Relaxed structures: LiCuO

In LiCuO at 2.5 GPa, every Cu atom was replaced by Ag, Au or Hg. Each began in the structure of LiCuO, and the atoms and the lattice relaxed at 2.5 GPa within its symmetry.

LiCuO (C2/c), at 2.5 GPa, relaxed in optB88-vdW (SIESTA):
{"group": "C2/c", "cell": {"a": 6.406, "b": 7.004, "c": 6.092, "beta": 101.24}, "sites": [["Cu", "4d", 0.25, 0.25, 0.5], ["Cu", "4e", 0, 0.4989, 0.25], ["Li", "4c", 0.25, 0.25, 0], ["Li", "4e", 0, 0.0051, 0.25], ["O", "8f", 0.2208, 0.0004, 0.0832]]}

LiAgO (C2/c), at 2.5 GPa, relaxed in r2SCAN (VASP):
{"group": "C2/c", "cell": {"a": 6.736, "b": 7.414, "c": 6.13, "beta": 99.43}, "sites": [["Ag", "4d", 0.25, 0.25, 0.5], ["Ag", "4e", 0, 0.4833, 0.75], ["Li", "4c", 0.25, 0.25, 0], ["Li", "4e", 0, 0.0006, 0.75], ["O", "8f", 0.2056, 0.0195, 0.0677]]}

LiAgO (C2/c), at 2.5 GPa, relaxed in PBEsol (VASP):
{"group": "C2/c", "cell": {"a": 6.694, "b": 7.381, "c": 6.113, "beta": 99.6}, "sites": [["Ag", "4d", 0.25, 0.25, 0.5], ["Ag", "4e", 0, 0.485, 0.75], ["Li", "4c", 0.25, 0.25, 0], ["Li", "4e", 0, 0.0014, 0.75], ["O", "8f", 0.2062, 0.0171, 0.0692]]}

LiAgO (C2/c), at 2.5 GPa, relaxed in optB88-vdW (SIESTA):
{"group": "C2/c", "cell": {"a": 6.785, "b": 7.484, "c": 6.202, "beta": 98.7}, "sites": [["Ag", "4d", 0.25, 0.25, 0.5], ["Ag", "4e", 0, 0.4825, 0.75], ["Li", "4c", 0.25, 0.25, 0], ["Li", "4e", 0, 0.0006, 0.75], ["O", "8f", 0.2042, 0.0208, 0.0698]]}

LiAuO (C2/c), at 2.5 GPa, relaxed in r2SCAN (VASP):
{"group": "C2/c", "cell": {"a": 6.756, "b": 7.408, "c": 6.336, "beta": 101.63}, "sites": [["Au", "4d", 0.25, 0.25, 0.5], ["Au", "4e", 0, 0.4749, 0.75], ["Li", "4c", 0.25, 0.25, 0], ["Li", "4e", 0, 0.0012, 0.25], ["O", "8f", 0.2052, 0.0133, 0.075]]}

LiAuO (C2/c), at 2.5 GPa, relaxed in PBEsol (VASP):
{"group": "C2/c", "cell": {"a": 6.709, "b": 7.396, "c": 6.265, "beta": 101.44}, "sites": [["Au", "4d", 0.25, 0.25, 0.5], ["Au", "4e", 0, 0.477, 0.75], ["Li", "4c", 0.25, 0.25, 0], ["Li", "4e", 0, 0.0004, 0.25], ["O", "8f", 0.2052, 0.012, 0.0748]]}

LiAuO (C2/c), at 2.5 GPa, relaxed in optB88-vdW (SIESTA):
{"group": "C2/c", "cell": {"a": 6.816, "b": 7.497, "c": 6.323, "beta": 100.73}, "sites": [["Au", "4d", 0.25, 0.25, 0.5], ["Au", "4e", 0, 0.4743, 0.75], ["Li", "4c", 0.25, 0.25, 0], ["Li", "4e", 0, 0.0005, 0.25], ["O", "8f", 0.2028, 0.0154, 0.074]]}

LiHgO (C2/c), at 2.5 GPa, relaxed in r2SCAN (VASP):
{"group": "C2/c", "cell": {"a": 5.968, "b": 10.542, "c": 5.728, "beta": 100.45}, "sites": [["Hg", "4d", 0.25, 0.25, 0.5], ["Hg", "4e", 0, 0.447, 0.75], ["Li", "4c", 0.25, 0.25, 0], ["Li", "4e", 0, 0.0046, 0.25], ["O", "8f", 0.1982, 0.0785, 0.0216]]}

LiHgO (C2/c), at 2.5 GPa, relaxed in PBEsol (VASP):
{"group": "C2/c", "cell": {"a": 5.907, "b": 10.452, "c": 5.706, "beta": 99.45}, "sites": [["Hg", "4d", 0.25, 0.25, 0.5], ["Hg", "4e", 0, 0.4478, 0.75], ["Li", "4c", 0.25, 0.25, 0], ["Li", "4e", 0, 0.0044, 0.25], ["O", "8f", 0.1997, 0.0768, 0.0207]]}

LiHgO (C2/c), at 2.5 GPa, relaxed in optB88-vdW (SIESTA):
{"group": "C2/c", "cell": {"a": 5.755, "b": 10.476, "c": 5.713, "beta": 94.26}, "sites": [["Hg", "4d", 0.25, 0.25, 0.5], ["Hg", "4e", 0, 0.4569, 0.75], ["Li", "4c", 0.25, 0.25, 0], ["Li", "4e", 0, 0.0041, 0.25], ["O", "8f", 0.2082, 0.0766, 0.0039]]}
